Hexagonal Ti2VC from first principles

The starting structure is that of Ti2AlC (P6_3/mmc), with Al replaced by V.

Method
Our DFT code relaxed the cell in r2SCAN, with our DFT code's soft PAW datasets, plane waves to 500 eV, Gaussian smearing of 0.1 eV. That geometry also served for PBEsol+SOC (VASP). A copy was also relaxed with the hybrid HSE06 (our DFT code) and PBEsol (our DFT code).

Computing times, on virtual CPUs of a shared AMD EPYC server
Method | k-points | One run
r2SCAN (our DFT code) | 14×14×3 | 39 s on 1 CPU
r2SCAN (VASP) | 14×14×3 | not given
PBEsol (our DFT code) | 14×14×3 | 20 s on 1 CPU
PBEsol+SOC (VASP) | 14×14×3 | not given
r2SCAN+D3(BJ) (our DFT code) | 14×14×3 | 17 s on 1 CPU
SCAN+rVV10 (VASP) | 14×14×3 | not given
HSE06 (our DFT code) | 11×11×3 | 40 s on 4 CPUs
PBEsol+DMFT (w2dynamics) | 16×16×4 | not given
One run is the wall time to compute the 8-atom cell from scratch, at fixed geometry with those k-points, plus any analysis of its bands, orbitals and charges, which differs between methods. DMFT's k-points and times are for primitive cells, which can have fewer atoms, and one run covers its bands and all the iterations of its loop.

The formation energy's elemental references include diamond-cubic C. HSE06 tends to make a metal's bands too wide and its moments too large, so a GGA is often nearer to measurement. The density of states is a broadened average over interpolated bands, and can be 20% or more from the value at the Fermi level itself.

Structure
data_Ti2VC
_symmetry_space_group_name_H-M 'P63/mmc'
_symmetry_Int_Tables_number 194
_cell_length_a 2.957
_cell_length_b 2.957
_cell_length_c 14.031
_cell_angle_alpha 90
_cell_angle_beta 90
_cell_angle_gamma 120
loop_
_atom_site_label
_atom_site_fract_x
_atom_site_fract_y
_atom_site_fract_z
C1 0 0 0
Ti1 0.3333 0.6667 0.0869
V1 0.6667 0.3333 0.25

Properties
Property | Method and value
Formation energy (eV/atom) | r2SCAN gives −0.396, HSE06 gives −0.386, PBEsol gives −0.342
Volume per atom (Å³) | r2SCAN gives 13.28, HSE06 gives 13.11, PBEsol gives 12.91
Bulk modulus (GPa) | PBEsol gives 160
Density of states at E_F (states/eV per atom) | r2SCAN gives 1.01, HSE06 gives 0.71, PBEsol gives 1.09, PBEsol+SOC gives 1.12
Highest phonon at Γ (cm⁻¹) | PBEsol gives 643

It has no band gap in r2SCAN, and the states at the Fermi level are mainly V d and Ti d. It has none in HSE06 either. Dynamical mean-field theory (PBEsol+DMFT in w2dynamics; U = 3.7 eV and J = 0.57 eV on Ti d; U = 4.9 eV and J = 0.64 eV on V d) describes the paramagnet at 600 K. Such results depend on U and J. The paramagnet is a Fermi liquid. It has a mass enhancement of 1.5 and unscreened d moments of up to 0.9 μB.

Stability
At 0 K, PBEsol finds no imaginary vibration at the zone centre.